Relaxed structures from a DFT study of S on O's site in ZrO2 (P42/nmc)

They can include metastable forms and reference structures, such as a clean host or a free molecule. Learned potentials proposed many of the starting structures, and made any amorphous part.

A periodic cell (O39SZr20), relaxed in r2SCAN:
60
Lattice="3.6008 7.2017 -5.2272 3.6008 7.2017 5.2272 7.2017 -3.6008 -5.2272" pbc="T T T"
O 9.831 2.615 -8.034
O 8.142 4.518 -7.648
Zr 6.372 4.489 -6.574
Zr 9.908 4.475 -6.504
O 6.508 6.267 -5.594
O 6.301 2.7 -5.502
O 9.949 2.679 -5.461
O 9.882 6.274 -5.512
O 13.363 9.876 -5.485
O 8.14 4.461 -5.004
O 8.167 8.109 -5.01
O 8.114 0.933 -4.948
O 4.492 4.476 -4.948
O 11.61 8.08 -4.909
Zr 8.053 6.304 -3.984
Zr 8.115 9.895 -3.971
Zr 11.683 9.913 -3.973
Zr 4.515 2.647 -3.907
Zr 8.09 2.757 -3.9
Zr 11.69 6.282 -3.907
Zr 8.16 -0.651 -3.722
Zr 4.427 6.054 -3.712
O 6.325 -0.837 -2.876
O 2.709 2.663 -2.88
O 6.3 2.703 -2.881
O 9.896 2.734 -2.872
O 6.276 6.227 -2.882
O 9.852 6.23 -2.928
O 9.901 9.9 -2.882
O 6.36 9.982 -2.813
O 4.57 0.929 -2.42
O 8.04 4.47 -2.413
O 8.059 8.084 -2.421
O 8.132 0.958 -2.276
O 4.467 4.444 -2.273
O 11.659 7.99 -2.305
O 8.144 11.806 -2.306
O 4.498 8.089 -2.244
Zr 2.77 0.889 -1.435
Zr 9.84 4.518 -1.428
Zr 6.302 0.89 -1.264
Zr 2.627 4.479 -1.258
Zr 6.302 4.516 -1.268
Zr 6.291 8.132 -1.279
Zr 9.829 8.114 -1.348
Zr 6.372 11.729 -1.26
O 9.719 6.338 -0.354
O 2.846 2.73 -0.265
O 6.303 2.703 -0.262
O 6.324 6.331 -0.287
O 6.26 9.927 -0.239
O 8.04 4.499 0.218
O 8.065 8.14 0.219
S 0.91 0.896 0.279
O 4.593 4.525 0.319
O 4.501 8.104 0.271
Zr 8.149 6.3 1.246
Zr 4.511 6.323 1.318
O 6.349 6.372 2.296
O 4.502 8.104 2.818

A periodic cell (O39SZr20, charge +2), relaxed in r2SCAN:
60
Lattice="3.6008 7.2017 -5.2272 3.6008 7.2017 5.2272 7.2017 -3.6008 -5.2272" pbc="T T T"
O 9.821 2.625 -8.035
O 8.127 4.584 -7.675
Zr 6.362 4.484 -6.573
Zr 9.921 4.507 -6.529
O 6.302 2.702 -5.525
O 9.965 2.676 -5.49
O 6.467 6.237 -5.531
O 9.931 6.313 -5.523
O 13.425 9.861 -5.456
O 8.182 4.48 -5.052
O 8.107 0.984 -5.016
O 4.495 4.419 -5.016
O 8.162 8.099 -5.043
O 11.648 8.125 -4.997
Zr 8.056 6.268 -3.956
Zr 11.669 6.368 -3.995
Zr 8.118 9.889 -3.964
Zr 11.681 9.917 -3.963
Zr 4.469 2.596 -3.923
Zr 8.135 2.801 -3.92
Zr 8.191 -0.56 -3.754
Zr 4.401 5.968 -3.756
O 6.374 -0.802 -2.88
O 2.614 2.444 -2.884
O 6.301 2.702 -2.92
O 9.99 2.954 -2.88
O 9.92 6.069 -2.911
O 6.223 6.201 -2.884
O 9.901 9.9 -2.887
O 6.376 9.976 -2.812
O 4.647 0.907 -2.466
O 7.958 4.495 -2.464
O 8.215 1.058 -2.361
O 4.385 4.347 -2.365
O 8.076 8.018 -2.448
O 11.645 7.999 -2.395
O 4.5 8.103 -2.375
O 8.16 11.803 -2.396
Zr 3.004 0.883 -1.318
Zr 6.393 0.921 -1.314
Zr 2.576 4.491 -1.276
Zr 6.21 4.484 -1.316
Zr 9.6 4.516 -1.315
Zr 6.281 8.1 -1.304
Zr 9.841 8.119 -1.343
Zr 6.425 11.715 -1.282
O 6.302 2.703 -0.274
O 6.276 6.292 -0.297
O 9.747 6.363 -0.298
O 6.24 9.93 -0.265
O 2.787 2.74 -0.236
O 4.557 4.48 0.228
O 8.045 4.504 0.184
O 8.023 8.121 0.173
O 4.502 8.102 0.334
S 0.908 0.893 0.363
Zr 4.535 6.235 1.231
Zr 8.142 6.335 1.27
O 6.283 6.534 2.314
O 4.502 8.101 3.917

A periodic cell (O39SZr20, charge +4), relaxed in r2SCAN:
60
Lattice="3.6008 7.2017 -5.2272 3.6008 7.2017 5.2272 7.2017 -3.6008 -5.2272" pbc="T T T"
S 10.69 4.796 -8.893
O 9.884 2.361 -8.149
O 8.152 4.522 -7.611
Zr 6.278 4.5 -6.561
Zr 9.773 4.548 -6.243
O 6.301 2.682 -5.461
O 9.947 2.733 -5.462
O 9.94 6.406 -5.487
O 13.817 9.983 -5.509
O 6.094 6.405 -5.428
O 8.172 1.139 -5.169
O 4.525 4.33 -5.063
O 8.092 8.172 -5.075
O 11.79 8.19 -5.055
O 8.026 4.611 -5.009
Zr 8.369 -0.44 -4.039
Zr 4.57 2.547 -3.975
Zr 8.032 2.832 -3.908
Zr 4.55 5.93 -3.903
Zr 11.761 6.325 -3.919
Zr 8.056 6.447 -3.912
Zr 8.168 9.924 -3.886
Zr 11.739 9.937 -3.911
O 6.467 -1.059 -3.008
O 2.813 2.614 -2.883
O 9.86 2.77 -2.878
O 9.852 6.23 -2.924
O 6.296 2.641 -2.812
O 6.285 6.375 -2.806
O 6.325 9.833 -2.831
O 9.96 9.925 -2.822
O 4.65 0.704 -2.471
O 8.141 0.947 -2.451
O 4.586 4.441 -2.432
O 8.016 4.51 -2.437
O 11.688 7.937 -2.439
O 8.147 8.116 -2.425
O 8.094 11.705 -2.417
O 4.297 7.878 -2.343
Zr 9.842 4.521 -1.479
Zr 2.835 0.882 -1.437
Zr 2.718 4.507 -1.387
Zr 6.306 4.531 -1.281
Zr 6.383 8.116 -1.298
Zr 9.972 8.069 -1.349
Zr 6.343 11.74 -1.272
Zr 6.378 1.04 -1.234
O 2.524 2.624 -0.282
O 10.197 6.25 -0.3
O 6.275 9.881 -0.255
O 6.317 2.757 -0.174
O 6.279 6.286 -0.187
O 8.104 8 0.13
O 4.402 4.465 0.202
O 8.161 4.5 0.161
O 4.471 8.114 0.26
Zr 4.432 6.291 1.284
Zr 7.947 6.253 1.271
O 6.278 6.278 2.389
O 4.539 8.13 2.95

A periodic cell (O39SZr20, charge +1, atomic moments summing to 0.8 μB), relaxed in r2SCAN:
60
Lattice="3.6008 7.2017 -5.2272 3.6008 7.2017 5.2272 7.2017 -3.6008 -5.2272" pbc="T T T"
O 9.782 2.59 -7.957
O 8.125 4.519 -7.658
Zr 6.356 4.487 -6.564
Zr 9.9 4.495 -6.486
O 6.546 6.272 -5.629
O 6.292 2.698 -5.487
O 9.939 6.321 -5.501
O 9.936 2.683 -5.428
O 13.561 9.983 -5.379
O 8.154 4.477 -5.009
O 8.152 8.134 -5.037
O 8.103 0.946 -4.928
O 4.501 4.48 -4.929
O 11.743 8.154 -4.917
Zr 8.02 6.327 -3.999
Zr 4.504 2.642 -3.924
Zr 8.076 2.767 -3.901
Zr 11.699 6.306 -3.92
Zr 8.088 9.862 -3.926
Zr 11.664 9.957 -3.938
Zr 8.146 -0.646 -3.7
Zr 4.37 6.038 -3.647
O 6.309 -0.862 -2.869
O 2.714 2.662 -2.854
O 6.288 2.707 -2.864
O 6.254 6.24 -2.898
O 9.835 6.235 -2.939
O 9.884 9.896 -2.863
O 9.867 2.736 -2.825
O 6.34 9.989 -2.762
O 4.58 0.913 -2.451
O 8.011 4.491 -2.433
O 8.038 8.08 -2.426
O 8.127 0.954 -2.27
O 4.439 4.435 -2.257
O 11.631 7.953 -2.291
O 4.471 8.068 -2.287
O 8.134 11.816 -2.301
Zr 2.768 0.832 -1.531
Zr 9.811 4.586 -1.496
Zr 6.291 0.919 -1.269
Zr 6.285 4.491 -1.279
Zr 6.252 8.112 -1.27
Zr 9.808 8.116 -1.341
Zr 2.586 4.459 -1.219
Zr 6.374 11.75 -1.226
O 6.254 6.286 -0.292
O 9.74 6.341 -0.334
O 2.622 2.622 -0.179
O 6.307 2.708 -0.229
O 6.269 9.925 -0.221
S 0.923 0.869 0.221
O 8.058 4.493 0.181
O 4.497 8.107 0.246
O 8.037 8.117 0.204
O 4.447 4.452 0.307
Zr 8.151 6.287 1.235
Zr 4.46 6.303 1.3
O 6.328 6.37 2.264
O 4.484 8.111 2.76

A periodic cell (O39SZr20, charge +3, atomic moments summing to 0.8 μB), relaxed in r2SCAN:
60
Lattice="3.6008 7.2017 -5.2272 3.6008 7.2017 5.2272 7.2017 -3.6008 -5.2272" pbc="T T T"
O 9.811 2.608 -7.981
O 8.122 4.578 -7.694
Zr 6.357 4.49 -6.565
Zr 9.929 4.525 -6.521
O 6.3 2.701 -5.505
O 9.948 2.675 -5.468
O 6.46 6.267 -5.538
O 9.985 6.346 -5.522
O 13.55 9.969 -5.375
O 8.182 4.501 -5.076
O 8.167 8.109 -5.085
O 8.097 0.974 -5.01
O 4.506 4.432 -5.011
O 11.746 8.18 -5.013
Zr 8.042 6.287 -3.969
Zr 11.691 6.391 -4.01
Zr 4.481 2.596 -3.948
Zr 8.124 2.805 -3.942
Zr 8.116 9.856 -3.931
Zr 11.682 9.951 -3.931
Zr 8.199 -0.559 -3.719
Zr 4.39 5.963 -3.715
O 6.377 -0.84 -2.878
O 2.629 2.435 -2.867
O 6.301 2.705 -2.899
O 9.975 2.96 -2.859
O 9.914 6.072 -2.927
O 6.221 6.235 -2.885
O 9.901 9.9 -2.861
O 6.383 9.991 -2.761
O 4.687 0.89 -2.51
O 7.922 4.514 -2.506
O 8.079 8.024 -2.467
O 8.228 1.066 -2.361
O 4.371 4.336 -2.363
O 11.643 7.978 -2.396
O 4.499 8.097 -2.398
O 8.162 11.822 -2.399
Zr 3.046 0.854 -1.397
Zr 9.562 4.547 -1.391
Zr 6.41 0.947 -1.313
Zr 6.192 4.458 -1.318
Zr 6.272 8.083 -1.295
Zr 9.845 8.113 -1.337
Zr 6.44 11.731 -1.255
Zr 2.561 4.477 -1.249
O 6.22 6.26 -0.298
O 9.763 6.335 -0.299
O 2.657 2.634 -0.155
O 6.303 2.703 -0.238
O 6.259 9.931 -0.245
O 8.04 4.497 0.143
O 8.023 8.099 0.148
O 4.458 4.424 0.213
S 0.911 0.895 0.294
O 4.501 8.102 0.332
Zr 4.512 6.212 1.215
Zr 8.157 6.316 1.259
O 6.29 6.533 2.296
O 4.503 8.1 3.908

A periodic cell (O39SZr20, charge +6), relaxed in r2SCAN:
60
Lattice="3.6008 7.2017 -5.2272 3.6008 7.2017 5.2272 7.2017 -3.6008 -5.2272" pbc="T T T"
S 10.252 4.493 -8.824
O 10.473 3.293 -7.869
O 10.503 5.678 -7.839
O 8.177 4.49 -7.647
Zr 6.295 4.439 -6.619
Zr 9.719 4.518 -6.078
O 6.344 2.658 -5.414
O 6.237 6.305 -5.437
O 6.418 -0.887 -5.294
O 9.925 2.658 -5.342
O 9.825 6.402 -5.313
O 13.623 9.893 -5.288
O 4.555 4.314 -5.184
O 8.163 1.043 -5.148
O 11.705 8.113 -5.088
O 8.039 8.166 -5.094
O 8.018 4.548 -4.974
O 4.424 8.099 -4.342
Zr 4.731 5.95 -4.064
Zr 8.31 -0.556 -4.016
Zr 4.544 2.616 -3.97
Zr 11.559 9.892 -4.036
Zr 7.998 2.757 -3.856
Zr 11.802 6.305 -3.9
Zr 8.085 9.906 -3.884
Zr 8.129 6.441 -3.842
O 2.81 2.537 -2.792
O 9.897 9.932 -2.805
O 6.243 2.755 -2.735
O 9.809 2.756 -2.733
O 9.989 6.327 -2.744
O 6.235 6.468 -2.738
O 6.271 9.788 -2.744
O 4.721 0.597 -2.521
O 8.036 0.886 -2.495
O 4.43 4.542 -2.537
O 8.042 4.624 -2.47
O 11.907 8.266 -2.511
O 8.036 11.715 -2.474
O 8.192 8.111 -2.438
Zr 2.886 0.806 -1.456
Zr 9.81 4.534 -1.422
Zr 6.261 4.555 -1.309
Zr 10.04 8.104 -1.324
Zr 6.294 11.715 -1.269
Zr 6.321 0.975 -1.205
Zr 2.766 4.422 -1.243
Zr 6.481 8.138 -1.239
O 2.598 2.658 -0.2
O 6.276 9.909 -0.154
O 6.299 2.702 -0.136
O 6.262 6.335 -0.148
O 7.986 4.486 0.049
O 8.087 8.066 0.104
O 4.497 4.465 0.155
O 4.431 8.137 0.212
Zr 7.92 6.253 1.167
Zr 4.418 6.275 1.358
O 6.283 6.259 2.405
O 4.518 8.051 3.001

A periodic cell (O39SZr20, charge +5, atomic moments summing to 0.7 μB), relaxed in r2SCAN:
60
Lattice="3.6008 7.2017 -5.2272 3.6008 7.2017 5.2272 7.2017 -3.6008 -5.2272" pbc="T T T"
S 9.954 4.504 -8.792
O 10.473 3.296 -7.783
O 10.567 5.678 -7.715
O 8.227 4.504 -7.593
Zr 6.3 4.46 -6.592
Zr 9.788 4.512 -6.042
O 6.361 2.665 -5.425
O 6.215 6.336 -5.434
O 13.575 9.81 -5.358
O 9.93 2.636 -5.301
O 9.82 6.401 -5.273
O 4.586 4.357 -5.154
O 8.166 1.004 -5.116
O 11.696 8.078 -5.083
O 8.052 8.17 -5.101
O 8.03 4.547 -4.963
O 4.138 8.101 -4.479
Zr 11.625 9.894 -4.055
Zr 8.261 -0.656 -4.01
Zr 4.562 2.659 -3.975
Zr 4.673 6.044 -4.046
Zr 8.028 2.737 -3.868
Zr 11.81 6.317 -3.891
Zr 8.124 9.895 -3.884
Zr 8.136 6.424 -3.841
O 2.826 2.536 -2.811
O 6.261 2.76 -2.752
O 10.009 6.31 -2.755
O 6.227 6.507 -2.766
O 6.276 9.74 -2.794
O 9.921 9.97 -2.817
O 9.825 2.778 -2.747
O 4.735 0.598 -2.523
O 8.057 0.878 -2.5
O 4.43 4.562 -2.531
O 8.056 4.647 -2.459
O 11.915 8.254 -2.502
O 8.036 11.702 -2.462
O 8.217 8.106 -2.438
Zr 2.906 0.801 -1.459
Zr 9.852 4.54 -1.394
Zr 6.276 4.544 -1.32
Zr 6.482 8.141 -1.255
Zr 10.059 8.121 -1.34
Zr 6.28 11.708 -1.293
Zr 6.339 0.94 -1.204
Zr 2.769 4.424 -1.22
O 2.558 2.626 -0.229
O 6.324 2.69 -0.164
O 6.268 6.334 -0.175
O 6.283 9.922 -0.183
O 9.959 6.394 -0.145
O 7.976 4.491 0.03
O 8.063 8.11 0.107
O 4.503 4.444 0.163
O 4.459 8.13 0.26
Zr 7.972 6.279 1.137
Zr 4.44 6.258 1.377
O 6.308 6.238 2.399
O 4.54 8.032 3.013

A periodic cell (O95SZr48), relaxed in r2SCAN:
144
Lattice="0 -7.2017 10.4544 7.2017 -10.8025 0 7.2017 10.8025 0" pbc="T T T"
O 4.565 0.906 0.237
O 11.644 0.9 0.238
O 8.103 4.492 0.235
O 4.448 -6.271 0.26
O 8.102 -6.277 0.278
O 4.557 -2.732 0.266
O 8.101 -2.687 0.273
O 11.647 -2.726 0.266
S 0.915 0.895 0.281
O 8.101 0.901 0.257
O 4.561 4.534 0.26
O 8.108 8.088 0.26
Zr 4.496 2.707 1.249
Zr 4.504 -4.502 1.313
Zr 11.696 -4.499 1.313
Zr 8.098 -4.443 1.307
Zr 4.49 -0.899 1.252
Zr 8.095 -0.887 1.305
Zr 11.693 -0.898 1.252
Zr 8.101 2.696 1.29
Zr 11.709 2.705 1.256
Zr 8.101 6.245 1.283
Zr 8.104 -7.844 1.503
Zr 0.876 -1.16 1.51
O 2.689 -4.492 2.324
O 6.307 -4.51 2.349
O 9.89 -4.509 2.346
O 6.294 -0.897 2.328
O 9.904 -0.895 2.331
O 6.295 2.693 2.315
O 9.902 2.694 2.313
O 6.31 6.308 2.322
O 6.281 -8.026 2.374
O 9.924 -8.032 2.379
O 2.713 -0.981 2.362
O 13.465 -0.972 2.383
O 4.467 0.891 2.846
O 11.728 0.908 2.847
O 8.1 4.496 2.826
O 4.484 -6.275 2.872
O 4.513 -2.73 2.882
O 8.099 -2.696 2.863
O 11.683 -2.74 2.885
O 8.098 0.899 2.862
O 4.513 4.533 2.874
O 8.096 -9.914 3.019
O 8.102 -6.252 2.955
O 0.891 -2.754 2.951
Zr 2.69 -6.308 3.888
Zr 6.252 -6.284 3.95
Zr 2.741 -2.716 3.95
Zr 6.3 -2.686 3.904
Zr 9.893 -2.69 3.907
Zr 2.703 0.896 3.949
Zr 6.281 0.902 3.88
Zr 9.915 0.901 3.882
Zr 6.311 4.493 3.888
Zr 6.289 -9.908 3.953
Zr 9.952 -6.285 3.952
Zr 13.448 -2.719 3.959
O 2.713 -4.522 4.943
O 13.488 -4.525 4.945
O 6.289 -0.892 4.934
O 9.916 -0.895 4.935
O 6.287 2.698 4.919
O 9.912 2.699 4.915
O 6.304 -11.708 4.978
O 6.303 -8.099 4.972
O 9.89 -8.102 4.974
O 6.287 -4.476 4.963
O 9.912 -4.48 4.965
O 2.693 -0.905 4.969
O 8.1 4.495 5.422
O 4.504 -9.904 5.472
O 4.524 -6.303 5.465
O 8.093 -6.287 5.522
O 11.671 -6.306 5.47
O 0.901 -2.714 5.524
O 4.483 -2.692 5.478
O 8.102 -2.686 5.472
O 11.721 -2.696 5.482
O 4.492 0.901 5.471
O 8.102 0.904 5.47
O 8.097 -9.907 5.568
Zr 4.536 -8.107 6.509
Zr 8.101 -8.096 6.547
Zr 11.669 -8.109 6.514
Zr 0.9 -4.529 6.513
Zr 4.531 -4.497 6.513
Zr 8.1 -4.481 6.527
Zr 11.673 -4.5 6.519
Zr 4.495 -0.894 6.526
Zr 8.101 -0.887 6.509
Zr 11.706 -0.894 6.529
Zr 8.102 2.711 6.492
Zr 8.099 -11.715 6.552
O 2.72 -8.058 7.507
O 2.72 -4.535 7.529
O 13.485 -4.538 7.531
O 6.303 -0.886 7.539
O 9.898 -0.886 7.543
O 6.283 2.741 7.518
O 6.295 -11.717 7.579
O 9.907 -11.71 7.573
O 6.31 -8.134 7.58
O 9.892 -8.133 7.581
O 6.317 -4.464 7.563
O 9.885 -4.471 7.565
O 0.901 -6.301 8.009
O 4.58 -6.294 8.041
O 11.629 -6.298 8.048
O 8.102 -13.544 8.128
O 4.505 -9.913 8.078
O 8.1 -9.937 8.147
O 8.101 -6.304 8.108
O 4.509 -2.693 8.079
O 8.102 -2.667 8.091
O 11.695 -2.698 8.083
O 4.497 0.896 8.08
O 8.102 0.949 8.092
Zr 2.773 -6.298 9.018
Zr 13.438 -6.299 9.028
Zr 6.281 -13.497 9.133
Zr 2.715 -9.904 9.116
Zr 6.296 -9.914 9.15
Zr 9.906 -9.913 9.147
Zr 2.72 -2.693 9.129
Zr 6.303 -2.688 9.128
Zr 9.898 -2.691 9.131
Zr 6.29 0.902 9.116
Zr 6.322 -6.304 9.156
Zr 9.882 -6.302 9.155
O 6.13 -15.274 10.119
O 2.904 -8.131 10.09
O 13.339 -8.136 10.118
O 2.87 -4.465 10.117
O 6.32 -11.717 10.19
O 9.887 -11.716 10.187
O 6.318 -8.107 10.178
O 9.889 -8.107 10.18
O 6.317 -4.491 10.163
O 9.885 -4.492 10.164
O 6.323 -0.882 10.159
O 9.882 -0.885 10.161

A periodic cell (O95SZr48, charge +2), relaxed in r2SCAN:
144
Lattice="0 -7.2017 10.4544 7.2017 -10.8025 0 7.2017 10.8025 0" pbc="T T T"
O 8.097 -2.664 0.243
O 4.523 0.903 0.245
O 11.682 0.892 0.247
O 8.107 8.003 0.247
O 4.46 -6.271 0.272
O 8.096 -6.215 0.256
O 4.542 -2.735 0.26
O 11.659 -2.731 0.259
O 8.1 0.904 0.252
O 4.544 4.531 0.268
O 8.107 4.462 0.285
S 0.908 0.901 0.37
Zr 4.493 -4.502 1.32
Zr 11.706 -4.501 1.321
Zr 8.097 -4.392 1.316
Zr 4.477 -0.939 1.292
Zr 8.092 -0.889 1.317
Zr 11.698 -0.942 1.292
Zr 4.505 2.74 1.298
Zr 8.105 2.683 1.345
Zr 11.71 2.736 1.304
Zr 8.101 6.193 1.343
Zr 8.116 -7.752 1.51
Zr 0.868 -1.251 1.487
O 6.294 -0.89 2.338
O 9.901 -0.89 2.342
O 6.295 -7.998 2.394
O 9.921 -8.004 2.406
O 2.698 -4.505 2.361
O 6.299 -4.5 2.357
O 9.898 -4.497 2.352
O 2.69 -0.998 2.377
O 13.482 -0.986 2.403
O 6.295 2.685 2.355
O 9.904 2.687 2.353
O 6.301 6.296 2.357
O 8.098 -9.888 2.834
O 4.455 0.885 2.846
O 11.739 0.907 2.847
O 4.474 -6.296 2.886
O 0.89 -2.78 2.941
O 4.512 -2.702 2.874
O 8.097 -2.691 2.857
O 11.683 -2.712 2.878
O 8.098 0.891 2.861
O 4.526 4.517 2.889
O 8.099 4.491 2.941
O 8.104 -6.216 2.958
Zr 6.305 -9.884 3.921
Zr 6.293 -2.703 3.913
Zr 9.895 -2.706 3.917
Zr 2.688 0.92 3.92
Zr 6.275 0.876 3.884
Zr 9.921 0.876 3.886
Zr 2.711 -6.307 3.962
Zr 6.248 -6.281 3.966
Zr 9.961 -6.281 3.971
Zr 2.743 -2.689 3.956
Zr 13.445 -2.69 3.967
Zr 6.294 4.496 3.967
O 6.265 -0.918 4.949
O 6.296 -11.67 4.976
O 6.273 -8.093 4.976
O 9.91 -8.094 4.981
O 2.67 -4.492 4.982
O 6.25 -4.48 4.985
O 9.947 -4.482 4.989
O 13.528 -4.493 4.984
O 2.701 -0.868 4.963
O 9.935 -0.919 4.952
O 6.325 2.665 4.961
O 9.863 2.668 4.956
O 8.099 0.83 5.45
O 4.483 -9.893 5.471
O 8.096 -9.883 5.46
O 4.469 -6.303 5.476
O 8.087 -6.284 5.513
O 11.721 -6.304 5.48
O 4.449 -2.697 5.484
O 8.102 -2.705 5.469
O 11.753 -2.699 5.493
O 0.902 -2.644 5.491
O 4.508 0.91 5.471
O 8.091 4.494 5.669
Zr 8.096 -11.646 6.548
Zr 4.497 -8.107 6.532
Zr 8.102 -8.098 6.527
Zr 11.709 -8.11 6.539
Zr 4.493 -4.496 6.544
Zr 8.098 -4.485 6.538
Zr 0.899 -4.407 6.492
Zr 4.496 -0.886 6.503
Zr 8.1 -0.944 6.544
Zr 11.701 -0.882 6.51
Zr 8.102 2.591 6.469
Zr 11.706 -4.498 6.55
O 6.279 -11.687 7.58
O 9.921 -11.678 7.572
O 6.314 -8.169 7.568
O 9.882 -8.171 7.571
O 2.65 -7.882 7.564
O 2.649 -4.715 7.584
O 13.551 -4.719 7.585
O 6.321 -4.433 7.575
O 9.879 -4.442 7.579
O 6.281 -0.922 7.563
O 9.916 -0.921 7.568
O 6.351 2.911 7.575
O 4.666 -6.294 8.034
O 11.539 -6.304 8.04
O 8.099 -13.541 8.091
O 8.097 -9.95 8.104
O 4.451 -9.853 8.078
O 8.1 -6.307 8.084
O 4.454 -2.764 8.09
O 11.745 -2.767 8.094
O 8.102 -2.654 8.125
O 8.102 0.933 8.072
O 4.549 0.96 8.082
Zr 6.282 -9.894 9.127
Zr 9.916 -9.895 9.122
Zr 6.277 -2.714 9.131
Zr 9.92 -2.716 9.139
Zr 6.3 -13.475 9.167
Zr 2.699 -9.941 9.158
O 0.901 -6.3 9.151
Zr 3.01 -6.299 9.165
Zr 6.375 -6.301 9.181
Zr 9.826 -6.3 9.181
Zr 13.195 -6.305 9.17
Zr 2.694 -2.671 9.163
Zr 6.307 0.863 9.158
O 6.165 -15.25 10.186
O 6.306 -11.696 10.188
O 9.893 -11.695 10.184
O 2.839 -8.163 10.167
O 13.407 -8.172 10.199
O 6.297 -8.098 10.186
O 9.908 -8.101 10.187
O 6.292 -4.504 10.194
O 9.909 -4.509 10.196
O 2.811 -4.437 10.198
O 6.302 -0.909 10.182
O 9.904 -0.911 10.185

A periodic cell (O95SZr48, charge +4), relaxed in r2SCAN:
144
Lattice="0 -7.2017 10.4544 7.2017 -10.8025 0 7.2017 10.8025 0" pbc="T T T"
O 8.142 -5.885 0.047
O 8.119 -2.638 0.218
O 4.354 0.906 0.223
O 8.097 0.911 0.227
O 11.857 0.918 0.229
O 4.347 4.429 0.249
O 8.103 4.431 0.229
O 8.116 7.814 0.189
O 4.675 -6.37 0.273
O 4.268 -2.585 0.272
O 11.852 -2.604 0.255
Zr 8.296 -7.538 1.128
Zr 11.677 -4.479 1.24
Zr 4.487 -4.434 1.197
Zr 0.892 -1.362 1.303
Zr 4.465 -0.85 1.34
Zr 8.098 -0.859 1.308
Zr 11.715 -0.875 1.322
Zr 4.479 2.692 1.31
Zr 8.04 2.666 1.318
Zr 11.557 2.708 1.304
Zr 8.011 -4.29 1.39
Zr 8.13 6.106 1.398
S 7.254 -9.644 1.594
O 6.47 -8.375 2.196
O 9.834 -8.162 2.344
O 2.777 -4.744 2.329
O 9.829 -4.57 2.281
O 13.473 -1.244 2.349
O 6.272 -0.904 2.346
O 9.914 -0.904 2.345
O 6.298 6.227 2.344
O 6.23 -4.484 2.398
O 2.647 -0.914 2.365
O 9.84 2.633 2.355
O 6.267 2.656 2.356
O 8.02 -6.275 2.799
O 0.962 -2.874 2.821
O 4.463 -2.706 2.849
O 7.943 -10.16 2.932
O 4.61 -6.622 2.907
O 11.63 -2.856 2.878
O 8.071 -2.661 2.866
O 4.483 0.884 2.866
O 8.079 0.858 2.854
O 11.733 0.869 2.896
O 8.085 4.426 2.905
O 4.463 4.451 2.855
Zr 2.748 -6.32 3.943
Zr 9.884 -6.278 3.902
Zr 13.453 -2.786 3.891
Zr 9.886 -2.686 3.939
Zr 6.242 -2.628 3.913
Zr 2.751 0.9 3.947
Zr 6.3 0.927 3.919
Zr 9.871 0.893 3.921
Zr 6.255 4.487 3.912
Zr 6.283 -6.178 4.017
Zr 2.716 -2.683 3.965
Zr 6.125 -9.965 4.226
O 6.255 -8.073 4.938
O 9.795 -8.102 4.934
O 2.722 -4.502 4.943
O 9.826 -4.501 4.938
O 6.239 -11.81 5.029
O 13.483 -4.565 4.978
O 6.278 -4.413 5
O 2.632 -0.886 4.964
O 6.254 -0.85 4.975
O 9.925 -0.889 4.974
O 6.259 2.698 4.979
O 9.995 2.669 4.976
O 11.611 -6.31 5.438
O 0.891 -2.736 5.431
O 4.397 0.92 5.443
O 7.994 -9.922 5.47
O 8.029 -6.272 5.461
O 4.515 -6.248 5.475
O 11.653 -2.74 5.472
O 4.469 -2.648 5.458
O 8.085 -2.65 5.482
O 8.111 0.931 5.452
O 8.16 4.479 5.534
O 4.534 -9.934 5.566
Zr 8.093 -11.759 6.512
Zr 4.491 -8.054 6.538
Zr 8.095 -8.097 6.493
Zr 11.682 -8.093 6.511
Zr 0.896 -4.503 6.548
Zr 8.091 -4.454 6.52
Zr 11.677 -4.528 6.506
Zr 4.505 -4.446 6.521
Zr 4.52 -0.864 6.54
Zr 8.098 -0.863 6.526
Zr 11.683 -0.98 6.588
Zr 8.092 2.698 6.573
O 9.894 -11.73 7.55
O 6.307 -11.717 7.608
O 2.713 -8.054 7.602
O 6.312 -8.11 7.56
O 9.881 -8.09 7.554
O 2.732 -4.515 7.561
O 6.302 -4.494 7.591
O 9.882 -4.472 7.573
O 13.453 -4.515 7.568
O 9.869 -0.869 7.595
O 6.313 -0.847 7.575
O 6.263 2.778 7.565
O 8.104 -13.532 8.018
O 11.642 -6.291 8.043
O 4.53 -2.671 8.049
O 4.486 -9.882 8.121
O 8.113 -9.899 8.072
O 4.544 -6.317 8.051
O 8.097 -6.296 8.079
O 8.088 -2.689 8.093
O 11.694 -2.668 8.09
O 4.503 0.928 8.058
O 8.086 0.969 8.076
O 0.898 -6.27 8.216
Zr 13.419 -6.298 9.039
Zr 6.31 -13.434 9.116
Zr 2.687 -9.903 9.133
Zr 6.316 -9.837 9.082
Zr 9.902 -9.827 9.104
Zr 2.779 -6.292 9.057
Zr 6.322 -6.299 9.123
Zr 9.866 -6.293 9.115
Zr 6.297 -2.734 9.133
Zr 9.887 -2.716 9.113
Zr 2.737 -2.577 9.058
Zr 6.283 0.866 9.147
O 6.699 -15.311 10.127
O 10.14 -11.582 10.098
O 2.484 -4.486 10.144
O 6.142 -11.575 10.196
O 6.246 -8.075 10.198
O 9.948 -8.053 10.193
O 2.329 -7.995 10.202
O 6.242 -4.522 10.219
O 9.983 -4.512 10.214
O 6.163 -0.973 10.167
O 10.03 -0.97 10.162
O 6.598 2.733 10.155
